Crystal record: Hf3Pt5 (Pbam)

This crystal was modelled from Hf3Rh5 (Pbam) by replacing Rh by Pt.

Method
The geometry is from r2SCAN (our DFT code, 500 eV cutoff) under symmetry constraints. Values from the hybrid HSE06 (our DFT code), PBEsol (our DFT code) and the machine-learned potential PET-OMAD-S follow a separate relaxation.

Computing times, on virtual CPUs of a shared AMD EPYC server
Method | k-points | One run
r2SCAN (our DFT code) | 5×3×7 | 67 s on 2 CPUs
PBEsol (our DFT code) | 5×3×7 | 74 s on 1 CPU
MVS (VASP) | 5×3×7 | not given
r2SCAN+rVV10 (VASP) | 5×3×7 | not given
HSE06 (our DFT code) | 5×3×7 | 81 s on 12 CPUs
PET-OMAD-S | n/a | under 1 s on 1 CPU
One run is the wall time to compute the 16-atom cell from scratch, at fixed geometry with those k-points, plus any analysis of its bands, orbitals and charges, which differs between methods.

A machine-learned potential finds that this structure, once disturbed, distorts and gains at least 37 meV per atom. HSE06 tends to make a metal's bands too wide and its moments too large, so a GGA is often nearer to measurement. The density of states is a broadened average over interpolated bands, and can be 20% or more from the value at the Fermi level itself. A review of the runs doubts the density of states, as the average over energy may be far from the value at the Fermi level itself, and can even change the other way.

Structure
The crystal is orthorhombic, Pbam (No. 55), with a = 5.644 Å, b = 10.387 Å, c = 4.761 Å. Its sites are Pt 2c (0, 1/2, 0), 4g (0.295, 0.2452, 0), 4h (0.180, 0.0906, 1/2); Hf 2a (0, 0, 0), 4h (0.150, 0.3492, 1/2).

Properties
Property | r2SCAN | HSE06 | PBEsol | PET-OMAD-S
Formation energy (eV/atom) | −1.109 | −1.193 | −1.025 | −1.030
Volume per atom (Å³) | 17.44 | 17.44 | 17.14 | 17.11
Bulk modulus (GPa) | 208 | 208 | 214 | 200
Density of states within 0.4 eV of E_F (states/eV per atom) | 0.45 | 0.36 | 0.48 | n/a
Shear modulus (GPa) | 41 | 45 | 38 | 32
Debye temperature from elasticity (K) | 196 | 205 | 190 | 174
Highest phonon at Γ (cm⁻¹) | n/a | 178 | 179 | 175

It has no band gap in r2SCAN, and the states at the Fermi level are mainly Hf d and Pt d. It has none in HSE06 either.

Stability
At 0 K, PBEsol finds no imaginary vibration at the zone centre, though PET-OMAD-S finds a vibration that is very soft or unstable.